Relaxed structures: SnO

Sheets with different numbers of (001) layers were taken from layered SnO, stacked as in the bulk. Each sheet stands free in vacuum, and its atoms and in-plane lattice relaxed.

A sheet of SnO (P4/nmm), 4 layers, relaxed in LDA (SIESTA):
16
Lattice="3.8024 0 0 0 3.8024 0 0 0 29.5634" pbc="T T F"
Sn 1.901 0 6.599
O 0 0 7.77
O 1.901 1.901 7.77
Sn 0 1.901 8.938
Sn 1.901 0 11.285
O 0 0 12.446
O 1.901 1.901 12.446
Sn 0 1.901 13.608
Sn 1.901 0 15.955
O 0 0 17.117
O 1.901 1.901 17.117
Sn 0 1.901 18.279
Sn 1.901 0 20.626
O 0 0 21.793
O 1.901 1.901 21.793
Sn 0 1.901 22.965
